Cubic VRhTe from first principles

This crystal was built from MnRhTe (F-43m) by replacing Mn by V.

We optimised the atoms and lattice with plane-wave PBEsol in VASP, keeping the symmetry. For comparison we relaxed it with the machine-learned potential SevenNet-l3i5 and r2SCAN (VASP).

Computing times, on virtual CPUs of a shared AMD EPYC server
Method | k-points | One run
PBEsol (VASP) | 11×11×11 | not given
r2SCAN (VASP) | 11×11×11 | not given
HSE06 (VASP) | 10×10×10 | not given
RPA@PBEsol (VASP) | n/a | not given
SevenNet-l3i5 | n/a | under 1 s on 1 CPU
PBEsol+DMFT (w2dynamics) | 18×18×18 | 7 min on 8 CPUs
One run is the wall time to compute the 3-atom cell from scratch, at fixed geometry with those k-points, plus any analysis of its bands, orbitals and charges, which differs between methods. HSE06 (VASP) takes its exact exchange from every second k-point along each axis. The RPA's time for a cell covers about twenty starts of its program, on the primitive cell and several k-meshes, which count as one run. DMFT's k-points and times are for primitive cells, which can have fewer atoms, and one run covers its bands and all the iterations of its loop.

The Fermi velocity is from interpolated bands, which at times puts it 10 to 20% too low. The density of states is a broadened average over interpolated bands, and can be 20% or more from the value at the Fermi level itself. Bulk VRhTe was computed with parallel spins. At its relaxed geometry under PBEsol, the lower of two antiparallel starts ends about 70 meV per magnetic atom higher, and no other order was tried.

Property | PBEsol | SevenNet-l3i5 | r2SCAN
Formation energy (eV/atom) | −0.135 | −0.248 | −0.335
Spin moment per atom (μB) | 0.67 | n/a | 0.67
Volume per atom (Å³) | 18.60 | 19.71 | 19.35
Bulk modulus (GPa) | 136 | 89 | 124
Density of states at E_F (states/eV per atom) | 1.34 | n/a | 0.56
Shear modulus (GPa) | 25 | 17 | 30
Debye temperature from elasticity (K) | 221 | 181 | 243
Highest phonon at Γ (cm⁻¹) | 185 | 168 | 174
Mean Fermi velocity (10⁵ m/s) | 1.7 | n/a | 1.5

It has no band gap in PBEsol, and the states at the Fermi level are mainly V d. Dynamical mean-field theory (PBEsol+DMFT in w2dynamics; U = 4.9 eV and J = 0.64 eV on V d; a static U of 2 eV on Te p) describes the paramagnet at 600 K. Such results depend on U and J, and some true Mott insulators stay metals. The paramagnet is a metal whose carriers scatter strongly off the large moments of V, so no mass enhancement is given. It has unscreened d moments of up to 2.2 μB.

At 0 K, PBEsol finds no imaginary vibration at the zone centre. The RPA's numerical error is about 5 meV per atom in a crystal with a clear gap and 15 in one without (40 in a magnetic metal), or at times three times that, so it doesn't resolve smaller differences. In RPA@PBEsol (VASP), at the PBEsol geometry and so with some strain energy, this crystal's formation energy from the elements is −0.214 eV/atom.

The crystal is cubic (F-43m). Its primitive cell in fractional coordinates:
a, b, c = 4.289, 4.289, 4.289 Å; α, β, γ = 60°, 60°, 60°
V 0 0 0
Rh 0.75 0.75 0.75
Te 0.5 0.5 0.5